Relaxed structures: ZrTi2PtSi4

Biaxial strain was applied to ZrTi2PtSi4 in the (001) plane. Positive strain is tensile. Indices refer to the conventional cell of the ordered crystal (Pm). The atoms and the rest of the lattice relaxed, so that the only stress is the imposed one.

ZrTi2PtSi4 (Pm), -0.5% biaxial strain in the (001) plane, relaxed in PBEsol (VASP):
{"group": "Pm", "cell": {"a": 4.917, "b": 3.689, "c": 6.778, "beta": 90.88}, "sites": [["Pt", "1a", 0.8737, 0, 0.1308], ["Si", "1a", 0.1397, 0, 0.5663], ["Si", "1a", 0.3527, 0, 0.0411], ["Si", "1b", 0.6526, 0.5, 0.9571], ["Si", "1b", 0.8589, 0.5, 0.459], ["Ti", "1a", 0.6207, 0, 0.6956], ["Ti", "1b", 0.1403, 0.5, 0.8239], ["Zr", "1b", 0.3614, 0.5, 0.3261]]}

ZrTi2PtSi4 (Pm), -1% biaxial strain in the (001) plane, relaxed in PBEsol (VASP):
{"group": "Pm", "cell": {"a": 4.892, "b": 3.671, "c": 6.85, "beta": 90.7}, "sites": [["Pt", "1a", 0.8733, 0, 0.1267], ["Si", "1a", 0.1407, 0, 0.5665], ["Si", "1a", 0.3524, 0, 0.0413], ["Si", "1b", 0.6517, 0.5, 0.9569], ["Si", "1b", 0.859, 0.5, 0.4617], ["Ti", "1a", 0.6209, 0, 0.6974], ["Ti", "1b", 0.1402, 0.5, 0.8236], ["Zr", "1b", 0.3618, 0.5, 0.3259]]}

ZrTi2PtSi4 (Pm), -1.5% biaxial strain in the (001) plane, relaxed in PBEsol (VASP):
{"group": "Pm", "cell": {"a": 4.867, "b": 3.652, "c": 6.918, "beta": 90.54}, "sites": [["Pt", "1a", 0.8727, 0, 0.1238], ["Si", "1a", 0.142, 0, 0.5665], ["Si", "1a", 0.3519, 0, 0.0413], ["Si", "1b", 0.6508, 0.5, 0.9566], ["Si", "1b", 0.8589, 0.5, 0.4644], ["Ti", "1a", 0.6215, 0, 0.6991], ["Ti", "1b", 0.1398, 0.5, 0.8232], ["Zr", "1b", 0.3623, 0.5, 0.3253]]}

ZrTi2PtSi4 (Pm), -1.5% biaxial strain in the (001) plane, other dimensions held, relaxed in PBEsol (VASP):
{"group": "Pm", "cell": {"a": 4.868, "b": 3.652, "c": 6.709, "beta": 91.07}, "sites": [["Pt", "1a", 0.8734, 0, 0.1418], ["Si", "1a", 0.1405, 0, 0.5646], ["Si", "1a", 0.3522, 0, 0.0393], ["Si", "1b", 0.6537, 0.5, 0.9569], ["Si", "1b", 0.8577, 0.5, 0.4578], ["Ti", "1a", 0.6217, 0, 0.6936], ["Ti", "1b", 0.139, 0.5, 0.8215], ["Zr", "1b", 0.3616, 0.5, 0.3246]]}
